Relaxed structures: W2Mo5

Films of W2Mo5 with (001) faces were cut to different thicknesses. Each has the bulk's composition, and bare surfaces. Indices refer to the conventional cell of the ordered crystal (C2/m). On the cubic axes of the simpler crystal in which Mo and W aren't told apart, (001) is of the type {411}. The in-plane lattice was held at the bulk's, and all atoms relaxed.

The (001) surface of W2Mo5 (C2/m), 5.2 Å film, relaxed in PBE:
7
Lattice="5.2573 0.0135 0 -1.914 4.0438 0 0 0 17.4819" pbc="T T F"
Mo 1.215 0.575 6.658
Mo 3.425 1.621 7.345
W 0.685 2.799 7.967
Mo 3.104 3.944 8.741
W 2.181 1.032 9.515
Mo -0.56 2.21 10.137
Mo 1.651 3.256 10.824

The (001) surface of W2Mo5 (C2/m), 10.5 Å film, relaxed in PBE:
14
Lattice="5.2573 0.0135 0 -1.914 4.0438 0 0 0 22.7162" pbc="T T F"
Mo 1.239 0.586 6.708
Mo 3.504 1.658 7.334
W 0.7 2.806 8.005
Mo 3.099 3.942 8.695
W 2.177 1.03 9.519
Mo -0.702 2.143 10.229
Mo 1.683 3.271 10.995
Mo 0.705 0.334 11.721
Mo 3.09 1.463 12.487
W 0.211 2.575 13.197
Mo 2.632 3.721 14.021
W 1.688 0.799 14.711
Mo 4.142 1.96 15.382
Mo 1.149 3.019 16.008

The (001) surface of W2Mo5 (C2/m), 15.7 Å film, relaxed in PBE:
21
Lattice="5.2573 0.0135 0 -1.914 4.0438 0 0 0 27.9505" pbc="T T F"
Mo 1.237 0.586 6.713
Mo 3.489 1.651 7.349
W 0.7 2.806 8
Mo 3.099 3.942 8.692
W 2.177 1.03 9.522
Mo -0.701 2.143 10.25
Mo 1.68 3.27 10.992
Mo 0.713 0.337 11.728
Mo 3.102 1.468 12.491
W 0.233 2.585 13.23
Mo 2.627 3.718 13.975
W 1.678 0.794 14.721
Mo 4.065 1.924 15.459
Mo 1.198 3.042 16.222
Mo 0.231 0.109 16.958
Mo 2.612 1.236 17.7
W -0.266 2.349 18.429
Mo 2.155 3.495 19.259
W 1.21 0.573 19.951
Mo 3.679 1.741 20.601
Mo 0.673 2.794 21.237
